Computed properties of Cu2ZnHfO4 (P-3m1)

Cu2ZnHfO4 was built from Cu2CdSnO4 (P-3m1; itself made from CuGaO2 by substitution) by replacing Sn by Hf, then replacing Cd by Zn.

PBE: plane-wave DFT (VASP), gave the structure
MACE-MPA-0: machine-learned potential, relaxed for itself

Computing times, on virtual CPUs of a shared Intel Xeon (Granite Rapids) server
Method | k-points | One run
PBE (VASP) | 12×12×3 | 3 min on 6 CPUs
MACE-MPA-0 | n/a | under 1 s on 1 CPU
One run is the wall time to compute the 8-atom cell from scratch, at fixed geometry with those k-points, plus any analysis of its bands, orbitals and charges, which differs between methods.

A machine-learned potential finds that this structure, once disturbed, distorts and gains at least 35 meV per atom. The density of states is a broadened average over interpolated bands, and can be 20% or more from the value at the Fermi level itself. PBE often misses the gap of magnetic compounds like this one. The spins were started parallel, and another order may lie lower.

Formation energy (eV/atom): PBE gives −1.449, MACE-MPA-0 gives −1.615
Spin moment per atom (μB): PBE gives 0.03
Volume per atom (Å³): PBE gives 13.05, MACE-MPA-0 gives 13.12
Bulk modulus (GPa): MACE-MPA-0 gives 142
Density of states at E_F (states/eV per atom): PBE gives 0.56

It has no band gap in PBE, and the states at the Fermi level are mainly O p and Hf d. RevPBE in our DFT code has no result, as its electronic state failed the program's own checks. The hybrid HSE06 in our DFT code has no result, as its electronic state failed the program's own checks.

At 0 K, MACE-MPA-0 finds a vibration that is very soft or unstable.

data_Cu2ZnHfO4
_symmetry_space_group_name_H-M 'P-3m1'
_symmetry_Int_Tables_number 164
_cell_length_a 3.235
_cell_length_b 3.235
_cell_length_c 11.519
_cell_angle_alpha 90
_cell_angle_beta 90
_cell_angle_gamma 120
loop_
_atom_site_label
_atom_site_fract_x
_atom_site_fract_y
_atom_site_fract_z
O1 0.3333 0.6667 0.4114
O2 0.3333 0.6667 0.09
Cu1 0.3333 0.6667 0.2442
Zn1 0 0 0
Hf1 0 0 0.5